Relaxed structures: Ir2Rh

Films of Ir2Rh were cut with (001), (110) or (101) faces. Each has the bulk's composition, and bare surfaces. Indices refer to the conventional cell of the ordered crystal (I4/mmm). On the cubic axes of the simpler crystal in which Rh and Ir aren't told apart, (001) is of the type {100}, (110) is of the type {100} and (101) is of the type {331}. The in-plane lattice was held at the bulk's, and all atoms relaxed.

The (001) surface of Ir2Rh (I4/mmm), 11.4 Å film, relaxed in r2SCAN (VASP):
6
Lattice="2.7127 0 0 0 2.7127 0 0 0 22.5686" pbc="T T F"
Ir 0 0 6.567
Rh 1.356 1.356 8.389
Ir 0 0 10.336
Ir 1.356 1.356 12.233
Rh 0 0 14.18
Ir 1.356 1.356 16.002

The (001) surface of Ir2Rh (I4/mmm), 11.4 Å film, relaxed in PBEsol (GPAW):
6
Lattice="2.6981 0 0 0 2.6981 0 0 0 22.5686" pbc="T T F"
Ir 0 0 6.586
Rh 1.349 1.349 8.403
Ir 0 0 10.343
Ir 1.349 1.349 12.225
Rh 0 0 14.165
Ir 1.349 1.349 15.982

The (110) surface of Ir2Rh (I4/mmm), 9.5 Å film, relaxed in r2SCAN (VASP):
15
Lattice="6.0696 0.0007 0 -1.2129 3.6396 0 0 0 20.6312" pbc="T T F"
Rh -0.606 1.82 6.545
Ir 1.845 0.615 6.57
Ir 3.012 3.025 6.57
Rh 0 0 8.387
Ir 3.644 1.214 8.373
Ir 1.213 2.426 8.373
Ir 1.838 0.612 10.316
Rh -0.606 1.82 10.316
Ir 3.019 3.028 10.316
Rh 0 0 12.244
Ir 3.644 1.214 12.258
Ir 1.213 2.426 12.258
Ir 1.845 0.615 14.061
Rh -0.606 1.82 14.086
Ir 3.012 3.025 14.061

The (110) surface of Ir2Rh (I4/mmm), 9.5 Å film, relaxed in PBEsol (GPAW):
15
Lattice="6.0378 0.0011 0 -1.2063 3.62 0 0 0 20.6312" pbc="T T F"
Ir 1.834 0.611 6.589
Rh -0.603 1.81 6.56
Ir 2.997 3.01 6.589
Rh 0 0 8.397
Ir 3.622 1.207 8.385
Ir 1.209 2.414 8.385
Ir 1.83 0.61 10.316
Rh -0.603 1.81 10.316
Ir 3.002 3.011 10.316
Rh 0 0 12.234
Ir 3.622 1.207 12.247
Ir 1.209 2.414 12.247
Ir 1.834 0.611 14.042
Ir 2.997 3.01 14.042
Rh -0.603 1.81 14.071

The (101) surface of Ir2Rh (I4/mmm), 10.5 Å film, relaxed in r2SCAN (VASP):
12
Lattice="6.0696 0.0005 0 -0.6064 2.6441 0 0 0 22.6228" pbc="T T F"
Ir 4.31 0.989 6.621
Rh 0.607 0.139 7.415
Ir 2.405 1.943 8.154
Ir 4.846 1.112 9.149
Rh 1.252 0.287 10.008
Ir 3.052 2.092 10.875
Ir 5.444 1.249 11.748
Rh 1.782 0.409 12.615
Ir 3.65 2.229 13.474
Ir 0.022 1.397 14.469
Rh 2.426 0.556 15.208
Ir 4.186 2.352 16.002

The (101) surface of Ir2Rh (I4/mmm), 10.5 Å film, relaxed in PBEsol (GPAW):
12
Lattice="6.0378 0.0007 0 -0.6032 2.6298 0 0 0 22.6228" pbc="T T F"
Ir 4.286 0.983 6.643
Rh 0.606 0.139 7.43
Ir 2.4 1.935 8.18
Ir 4.822 1.106 9.16
Rh 1.241 0.285 10.014
Ir 3.038 2.081 10.876
Ir 5.414 1.242 11.747
Rh 1.776 0.407 12.609
Ir 3.63 2.217 13.463
Ir 0.014 1.387 14.443
Rh 2.412 0.553 15.193
Ir 4.166 2.34 15.98
